Relaxed structures: Nb5Co

In Nb5Co, every Nb atom was replaced by Zr, Hf or W. Each began in the structure of Nb5Co, and the atoms and the lattice relaxed within its symmetry.

Nb5Co (Cmmm), relaxed in PBEsol (VASP):
{"group": "Cmmm", "cell": {"a": 4.534, "b": 13.275, "c": 3.229}, "sites": [["Co", "2c", 0, 0.5, 0.5], ["Nb", "2a", 0, 0, 0], ["Nb", "4i", 0, 0.3398, 0], ["Nb", "4j", 0, 0.1638, 0.5]]}

Nb5Co (Cmmm), relaxed in HSE06 (our DFT code):
{"group": "Cmmm", "cell": {"a": 4.544, "b": 13.47, "c": 3.233}, "sites": [["Co", "2c", 0, 0.5, 0.5], ["Nb", "2a", 0, 0, 0], ["Nb", "4i", 0, 0.3401, 0], ["Nb", "4j", 0, 0.1631, 0.5]]}

Zr5Co (Cmmm), unstable to distortion according to a learned potential, relaxed in PBEsol (VASP):
{"group": "Cmmm", "cell": {"a": 4.992, "b": 14.733, "c": 3.261}, "sites": [["Co", "2c", 0, 0.5, 0.5], ["Zr", "2a", 0, 0, 0], ["Zr", "4i", 0, 0.3646, 0], ["Zr", "4j", 0, 0.1804, 0.5]]}

Zr5Co (Cmmm), unstable to distortion according to a learned potential, relaxed in HSE06 (our DFT code):
{"group": "Cmmm", "cell": {"a": 4.964, "b": 15.188, "c": 3.307}, "sites": [["Co", "2c", 0, 0.5, 0.5], ["Zr", "2a", 0, 0, 0], ["Zr", "4i", 0, 0.3672, 0], ["Zr", "4j", 0, 0.1847, 0.5]]}

Hf5Co (Cmmm), unstable to distortion according to a learned potential, relaxed in r2SCAN (our DFT code):
{"group": "Cmmm", "cell": {"a": 4.872, "b": 15.067, "c": 3.265}, "sites": [["Co", "2c", 0, 0.5, 0.5], ["Hf", "2a", 0, 0, 0], ["Hf", "4i", 0, 0.3661, 0], ["Hf", "4j", 0, 0.186, 0.5]]}

Hf5Co (Cmmm), unstable to distortion according to a learned potential, relaxed in PBEsol (VASP):
{"group": "Cmmm", "cell": {"a": 4.849, "b": 14.835, "c": 3.22}, "sites": [["Co", "2c", 0, 0.5, 0.5], ["Hf", "2a", 0, 0, 0], ["Hf", "4i", 0, 0.3651, 0], ["Hf", "4j", 0, 0.1848, 0.5]]}

Hf5Co (Cmmm), unstable to distortion according to a learned potential, relaxed in HSE06 (our DFT code):
{"group": "Cmmm", "cell": {"a": 4.871, "b": 15.186, "c": 3.288}, "sites": [["Co", "2c", 0, 0.5, 0.5], ["Hf", "2a", 0, 0, 0], ["Hf", "4i", 0, 0.3674, 0], ["Hf", "4j", 0, 0.1869, 0.5]]}

W5Co (Cmmm), spin-polarized, relaxed in r2SCAN (our DFT code):
{"group": "Cmmm", "cell": {"a": 4.389, "b": 13.151, "c": 3.167}, "sites": [["Co", "2c", 0, 0.5, 0.5], ["W", "2a", 0, 0, 0], ["W", "4i", 0, 0.3352, 0], ["W", "4j", 0, 0.164, 0.5]]}

W5Co (Cmmm), spin-polarized, relaxed in HSE06 (our DFT code):
{"group": "Cmmm", "cell": {"a": 4.39, "b": 13.185, "c": 3.16}, "sites": [["Co", "2c", 0, 0.5, 0.5], ["W", "2a", 0, 0, 0], ["W", "4i", 0, 0.3348, 0], ["W", "4j", 0, 0.1644, 0.5]]}

Hf5Co (Cmmm), held on the lattice of Nb5Co, relaxed in r2SCAN (our DFT code):
{"group": "Cmmm", "cell": {"a": 4.575, "b": 13.412, "c": 3.258}, "sites": [["Co", "2c", 0, 0.5, 0.5], ["Hf", "2a", 0, 0, 0], ["Hf", "4i", 0, 0.3586, 0], ["Hf", "4j", 0, 0.1788, 0.5]]}

Hf5Co (Cmmm), held on the lattice of Nb5Co, relaxed in PBEsol (VASP):
{"group": "Cmmm", "cell": {"a": 4.534, "b": 13.276, "c": 3.229}, "sites": [["Co", "2c", 0, 0.5, 0.5], ["Hf", "2a", 0, 0, 0], ["Hf", "4i", 0, 0.3572, 0], ["Hf", "4j", 0, 0.1777, 0.5]]}

Hf5Co (Cmmm), held on the lattice of Nb5Co, relaxed in HSE06 (our DFT code):
{"group": "Cmmm", "cell": {"a": 4.544, "b": 13.468, "c": 3.233}, "sites": [["Co", "2c", 0, 0.5, 0.5], ["Hf", "2a", 0, 0, 0], ["Hf", "4i", 0, 0.3596, 0], ["Hf", "4j", 0, 0.1796, 0.5]]}
